Computed properties of MgV3O8 (C2/m)

MgV3O8 was derived from CaV3O8 (C2/m) by replacing Ca by Mg.

VASP relaxed the cell in r2SCAN, with PBE PAW potentials (O, Mg, V_sv), a 520 eV cutoff, Gaussian smearing of 0.1 eV. That geometry also served for the hybrid HSE06 (VASP). A copy was also relaxed with PBEsol (VASP) and the machine-learned potential SevenNet-0.

Computing times, on virtual CPUs of a shared AMD EPYC server
Method | k-points | One run
r2SCAN (VASP) | 6×6×5 | not given
r2SCAN (GPAW) | 6×6×5 | 12 min on 8 CPUs
PBEsol (VASP) | 6×6×5 | not given
HSE06 (VASP) | 4×4×3 | not given
SevenNet-0 | n/a | under 1 s on 1 CPU
PBEsol+DMFT (w2dynamics) | 8×8×6 | not given
One run is the wall time to compute the 12-atom cell from scratch, at fixed geometry with those k-points, plus any analysis of its bands, orbitals and charges, which differs between methods. DMFT's k-points and times are for primitive cells, which can have fewer atoms, and one run covers its bands and all the iterations of its loop.

The density of states is a broadened average over interpolated bands, and can be 20% or more from the value at the Fermi level itself. The spins were started parallel, and another order may lie lower.

{"space_group": "C2/m (No. 12)", "abc_angstrom": [8.337, 5.562, 6.152], "angles": [90, 91.57, 90], "sites": [["O", "4i", 0.2276, 0, 0.4654], ["O", "4i", 0.2463, 0, 0.0345], ["O", "8j", 0.0235, 0.2335, 0.7302], ["Mg", "2a", 0, 0, 0], ["V", "2c", 0, 0, 0.5], ["V", "4i", 0.356, 0, 0.2591]]}

At 0 K, SevenNet-0 finds it unstable, with imaginary vibration at the zone centre (down to 118i cm⁻¹).

Band gap (eV): r2SCAN gives 0.03, HSE06 gives 2.37, PBEsol gives 0.00
Formation energy (eV/atom): r2SCAN gives −2.660, PBEsol gives −2.475
Spin moment per atom (μB): r2SCAN gives 0.08, HSE06 gives 0.08, PBEsol gives 0.08
Volume per atom (Å³): r2SCAN gives 11.88, PBEsol gives 11.85, SevenNet-0 gives 12.63
Density of states within 0.4 eV of E_F (states/eV per atom): PBEsol gives 0.31

The r2SCAN gap is so narrow that the bands may be crossed or inverted. Dynamical mean-field theory (PBEsol+DMFT in w2dynamics; U = 5.8 eV and J = 0.64 eV on V d; a static U of 8 eV on O p) describes the paramagnet at 600 K. Such results depend on U and J, and a gap is typically 0.6 eV off. The paramagnet is an insulator, whose states are 76% V d just below the gap and 72% just above. It has a gap of about 0.3 eV and unscreened d moments of up to 1.0 μB.